Crystal record: Li3Sc3PdPt2Si3 (Imm2)

Li3Sc3PdPt2Si3 was modelled from LiScPdSi (F-43m) by replacing 66.7% of the Pd by Pt in an ordered pattern.

PBEsol: plane-wave DFT (Quantum ESPRESSO), gave the structure
HSE06: hybrid DFT (Quantum ESPRESSO), at the PBEsol geometry
PET-OMAD-S: machine-learned potential, relaxed for itself

Computing times, on virtual CPUs of a shared Intel Xeon server
Method | k-points | One run
PBEsol (Quantum ESPRESSO) | 6×6×6 | 3 min on 8 CPUs
r2SCAN (VASP) | 6×6×6 | not given
TASK (GPAW) | 6×6×6 | not given
HSE06 (Quantum ESPRESSO) | 3×3×3 | 17 min on 16 CPUs
DD-RSH-CAM (VASP) | 3×3×3 | not given
PET-OMAD-S | n/a | under 1 s on 1 CPU
PBEsol+DMFT (w2dynamics) | 8×8×8 | not given
One run is the wall time to compute the 12-atom cell from scratch, at fixed geometry with those k-points, plus any analysis of its bands, orbitals and charges, which differs between methods. One run of DD-RSH-CAM (VASP) leaves out the run for its permittivity. DMFT's k-points and times are for primitive cells, which can have fewer atoms, and one run covers its bands and all the iterations of its loop.

Spin-orbit coupling is left out of the properties listed below, though the crystal holds Pt.

Property | Method and value
Band gap (eV) | PBEsol gives 1.02, HSE06 gives 1.34
Formation energy (eV/atom) | PBEsol gives −0.906, PET-OMAD-S gives −0.886
Volume per atom (Å³) | PBEsol gives 14.43, PET-OMAD-S gives 14.54
Bulk modulus (GPa) | PBEsol gives 129, PET-OMAD-S gives 123
Shear modulus (GPa) | PBEsol gives 68, PET-OMAD-S gives 52

In PBEsol the gap is indirect; the valence edge is mainly Sc d. Dynamical mean-field theory (PBEsol+DMFT in w2dynamics; U = 5.1 eV and J = 0.7 eV on Pd d) describes the paramagnet at 600 K. Such results depend on U and J, and a gap is typically 0.6 eV off. The paramagnet is an insulator, whose states are 2% Pd d just below the gap and 6% just above. It has a gap of about 1.0 eV and no large unscreened d moment.

At 0 K, PBEsol finds no imaginary vibration at the zone centre.

The crystal is orthorhombic (Imm2). Its primitive cell in POSCAR format:
Li3Sc3PdPt2Si3
1.0
-3.0672 0 -3.0672
0 -6.1359 0
-3.0682 3.068 6.1354
Li Si Sc Pt Pd
3 3 3 2 1
Direct
0.9983 0.997 0.9967
0.335 0.3337 0.67
0.6667 0.6688 0.3333
0.4994 0.7488 0.9988
0.8339 0.0833 0.6678
0.1667 0.4179 0.3333
0.5015 0.2501 0.0029
0.8319 0.5805 0.6637
0.1667 0.9194 0.3333
0.9996 0.5008 0.9992
0.3337 0.8349 0.6675
0.6667 0.1647 0.3333